Computed properties of TiMoIr4 (F-43m)

TiMoIr4 was built from TiMoCo4 (F-43m; itself made from NbCo2 by substitution) by replacing Co by Ir.

PBEsol: plane-wave DFT (VASP), gave the structure
PET-OMat-S: machine-learned potential, relaxed for itself

Computing times, on virtual CPUs of a shared server
Method | k-points | One run
PBEsol (VASP) | 9×9×9 | 67 s on 1 CPU
PET-OMat-S | n/a | under 1 s on 1 CPU
One run is the wall time to compute the 6-atom cell from scratch, at fixed geometry with those k-points, plus any analysis of its bands, orbitals and charges, which differs between methods.

A machine-learned potential finds that this structure, once disturbed, distorts and gains at least 251 meV per atom. The density of states is a broadened average over interpolated bands, and can be 20% or more from the value at the Fermi level itself.

The crystal is cubic (F-43m). Its primitive cell in extended XYZ format, in Å:
6
Lattice="0 3.5887 3.5887 3.5887 0 3.5887 3.5887 3.5887 0" pbc="T T T"
Ti 5.383 5.383 5.383
Ir 4.486 2.692 4.486
Ir 4.486 4.486 2.692
Ir 2.692 4.486 4.486
Ir 2.692 2.692 2.692
Mo 0 0 0

Property | Method and value
Formation energy (eV/atom) | PBEsol gives −0.036, PET-OMat-S gives −0.075
Volume per atom (Å³) | PBEsol gives 15.41, PET-OMat-S gives 15.85
Density of states at E_F (states/eV per atom) | PBEsol gives 1.30

It has no band gap in PBEsol, and the states at the Fermi level are mainly Ir d and Mo d.

At 0 K, PET-OMat-S finds it unstable, with imaginary vibration at the zone centre (down to 107i cm⁻¹).